Relaxed structures: AmP

Films of AmP with (110) faces were cut to different thicknesses. Each has the bulk's composition, and bare surfaces. The in-plane lattice was held at the bulk's, and all atoms relaxed.

The (110) surface of AmP (Fm-3m), 6.0 Å film, spin-polarized, relaxed in PBEsol (our DFT code):
6
Lattice="3.9825 0 0 0 5.632 0 0 0 16.9825" pbc="T T F"
P 1.991 0 6.618
Am 1.991 2.816 6.576
Am 0 0 8.491
P 0 2.816 8.491
P 1.991 0 10.364
Am 1.991 2.816 10.407

The (110) surface of AmP (Fm-3m), 6.0 Å film, spin-polarized, relaxed in PBEsol+D4 (our DFT code):
6
Lattice="3.9348 0 0 0 5.5647 0 0 0 16.9825" pbc="T T F"
P 1.967 0 6.611
Am 1.967 2.782 6.563
Am 0 0 8.491
P 0 2.782 8.491
P 1.967 0 10.372
Am 1.967 2.782 10.419

The (110) surface of AmP (Fm-3m), 6.0 Å film, spin-polarized, relaxed in r2SCAN (VASP):
6
Lattice="4.0626 0 0 0 5.7453 0 0 0 16.9825" pbc="T T F"
P 2.031 0 6.575
Am 2.031 2.873 6.552
Am 0 0 8.491
P 0 2.873 8.491
P 2.031 0 10.407
Am 2.031 2.873 10.431

The (110) surface of AmP (Fm-3m), 8.0 Å film, spin-polarized, relaxed in PBEsol (our DFT code):
8
Lattice="3.9825 0 0 0 5.632 0 0 0 18.9737" pbc="T T F"
P 1.991 0 6.642
Am 1.991 2.816 6.555
P 0 2.816 8.44
Am 0 0 8.493
P 1.991 0 10.533
Am 1.991 2.816 10.481
P 0 2.816 12.331
Am 0 0 12.419

The (110) surface of AmP (Fm-3m), 8.0 Å film, spin-polarized, relaxed in PBEsol+D4 (our DFT code):
8
Lattice="3.9348 0 0 0 5.5647 0 0 0 18.9737" pbc="T T F"
Am 1.967 2.782 6.547
P 1.967 0 6.649
P 0 2.782 8.44
Am 0 0 8.506
P 1.967 0 10.534
Am 1.967 2.782 10.467
P 0 2.782 12.324
Am 0 0 12.426

The (110) surface of AmP (Fm-3m), 8.0 Å film, spin-polarized, relaxed in r2SCAN (VASP):
8
Lattice="4.0626 0 0 0 5.7453 0 0 0 18.9737" pbc="T T F"
Am 2.031 2.873 6.515
P 2.031 0 6.577
P 0 2.873 8.417
Am 0 0 8.461
Am 2.031 2.873 10.512
P 2.031 0 10.557
P 0 2.873 12.396
Am 0 0 12.459

The (110) surface of AmP (Fm-3m), 10.0 Å film, spin-polarized, relaxed in PBEsol (our DFT code):
10
Lattice="3.9825 0 0 0 5.632 0 0 0 20.9649" pbc="T T F"
P 1.991 0 6.629
Am 1.991 2.816 6.557
Am 0 0 8.485
P 0 2.816 8.455
P 1.991 0 10.482
Am 1.991 2.816 10.482
Am 0 0 12.48
P 0 2.816 12.51
P 1.991 0 14.336
Am 1.991 2.816 14.408

The (110) surface of AmP (Fm-3m), 10.0 Å film, spin-polarized, relaxed in PBEsol+D4 (our DFT code):
10
Lattice="3.9348 0 0 0 5.5647 0 0 0 20.9649" pbc="T T F"
P 1.967 0 6.643
Am 1.967 2.782 6.564
Am 0 0 8.503
P 0 2.782 8.47
P 1.967 0 10.482
Am 1.967 2.782 10.482
Am 0 0 12.462
P 0 2.782 12.495
P 1.967 0 14.322
Am 1.967 2.782 14.401

The (110) surface of AmP (Fm-3m), 10.0 Å film, spin-polarized, relaxed in r2SCAN (VASP):
10
Lattice="4.0626 0 0 0 5.7453 0 0 0 20.9649" pbc="T T F"
P 2.031 0 6.538
Am 2.031 2.873 6.494
Am 0 0 8.433
P 0 2.873 8.41
P 2.031 0 10.482
Am 2.031 2.873 10.482
Am 0 0 12.532
P 0 2.873 12.555
P 2.031 0 14.427
Am 2.031 2.873 14.471
